Relaxed structures: Mg2HfBiO6

Biaxial strain was applied to Mg2HfBiO6 in the (0001) plane. Positive strain is tensile. The atoms and the rest of the lattice relaxed, so that the only stress is the imposed one.

Mg2HfBiO6 (R3), -2.4% biaxial strain in the (0001) plane, relaxed in r2SCAN (VASP):
{"group": "R3", "cell": {"a": 5.235, "c": 14.646}, "sites": [["Bi", "3a", 0, 0, 0.0003], ["Hf", "3a", 0, 0, 0.5057], ["Mg", "3a", 0, 0, 0.2087], ["Mg", "3a", 0, 0, 0.7137], ["O", "9b", 0.0242, 0.6704, 0.779], ["O", "9b", 0.0615, 0.3613, 0.275]]}

Mg2HfBiO6 (R3), -2.4% biaxial strain in the (0001) plane, relaxed in PBEsol (VASP):
{"group": "R3", "cell": {"a": 5.238, "c": 14.651}, "sites": [["Bi", "3a", 0, 0, 0.9995], ["Hf", "3a", 0, 0, 0.4943], ["Mg", "3a", 0, 0, 0.286], ["Mg", "3a", 0, 0, 0.7911], ["O", "9b", 0.0026, 0.6906, 0.8877], ["O", "9b", 0.0292, 0.3949, 0.0584]]}

Mg2HfBiO6 (R3), -1.2% biaxial strain in the (0001) plane, relaxed in r2SCAN (VASP):
{"group": "R3", "cell": {"a": 5.3, "c": 14.497}, "sites": [["Bi", "3a", 0, 0, 0.9999], ["Hf", "3a", 0, 0, 0.5052], ["Mg", "3a", 0, 0, 0.2099], ["Mg", "3a", 0, 0, 0.7146], ["O", "9b", 0.0239, 0.6686, 0.7788], ["O", "9b", 0.0615, 0.3632, 0.2748]]}

Mg2HfBiO6 (R3), -1.2% biaxial strain in the (0001) plane, relaxed in PBEsol (VASP):
{"group": "R3", "cell": {"a": 5.303, "c": 14.497}, "sites": [["Bi", "3a", 0, 0, 0], ["Hf", "3a", 0, 0, 0.5052], ["Mg", "3a", 0, 0, 0.2101], ["Mg", "3a", 0, 0, 0.7148], ["O", "9b", 0.0237, 0.6675, 0.7787], ["O", "9b", 0.0615, 0.3645, 0.2747]]}

Mg2HfBiO6 (R3), +1.2% biaxial strain in the (0001) plane, relaxed in r2SCAN (VASP):
{"group": "R3", "cell": {"a": 5.428, "c": 14.217}, "sites": [["Bi", "3a", 0, 0, 0.0008], ["Hf", "3a", 0, 0, 0.4957], ["Mg", "3a", 0, 0, 0.2839], ["Mg", "3a", 0, 0, 0.7876], ["O", "9b", 0.0248, 0.6684, 0.555], ["O", "9b", 0.0278, 0.2998, 0.3922]]}

Mg2HfBiO6 (R3), +1.2% biaxial strain in the (0001) plane, relaxed in PBEsol (VASP):
{"group": "R3", "cell": {"a": 5.431, "c": 14.206}, "sites": [["Bi", "3a", 0, 0, 0.9993], ["Hf", "3a", 0, 0, 0.5042], ["Mg", "3a", 0, 0, 0.2127], ["Mg", "3a", 0, 0, 0.7165], ["O", "9b", 0.0029, 0.6923, 0.1116], ["O", "9b", 0.0612, 0.3682, 0.2743]]}

Mg2HfBiO6 (R3), +2.4% biaxial strain in the (0001) plane, relaxed in r2SCAN (VASP):
{"group": "R3", "cell": {"a": 5.493, "c": 14.087}, "sites": [["Bi", "3a", 0, 0, 0.0011], ["Hf", "3a", 0, 0, 0.4961], ["Mg", "3a", 0, 0, 0.2832], ["Mg", "3a", 0, 0, 0.7864], ["O", "9b", 0.0258, 0.2979, 0.3924], ["O", "9b", 0.0261, 0.6703, 0.5552]]}

Mg2HfBiO6 (R3), +2.4% biaxial strain in the (0001) plane, relaxed in PBEsol (VASP):
{"group": "R3", "cell": {"a": 5.496, "c": 14.071}, "sites": [["Bi", "3a", 0, 0, 0.9991], ["Hf", "3a", 0, 0, 0.5039], ["Mg", "3a", 0, 0, 0.214], ["Mg", "3a", 0, 0, 0.7172], ["O", "9b", 0.0049, 0.6936, 0.1113], ["O", "9b", 0.0609, 0.3701, 0.2741]]}

Mg2HfBiO6 (R3), +2.4% biaxial strain in the (0001) plane, other dimensions held, relaxed in r2SCAN (VASP):
{"group": "R3", "cell": {"a": 5.493, "c": 14.353}, "sites": [["Bi", "3a", 0, 0, 0.9995], ["Hf", "3a", 0, 0, 0.4949], ["Mg", "3a", 0, 0, 0.2837], ["Mg", "3a", 0, 0, 0.7867], ["O", "9b", 0.0236, 0.2976, 0.3929], ["O", "9b", 0.0258, 0.6721, 0.5553]]}

Mg2HfBiO6 (R3), +2.4% biaxial strain in the (0001) plane, other dimensions held, relaxed in PBEsol (VASP):
{"group": "R3", "cell": {"a": 5.496, "c": 14.348}, "sites": [["Bi", "3a", 0, 0, 0.0007], ["Hf", "3a", 0, 0, 0.505], ["Mg", "3a", 0, 0, 0.2136], ["Mg", "3a", 0, 0, 0.7166], ["O", "9b", 0.0068, 0.6933, 0.1113], ["O", "9b", 0.059, 0.3705, 0.2736]]}
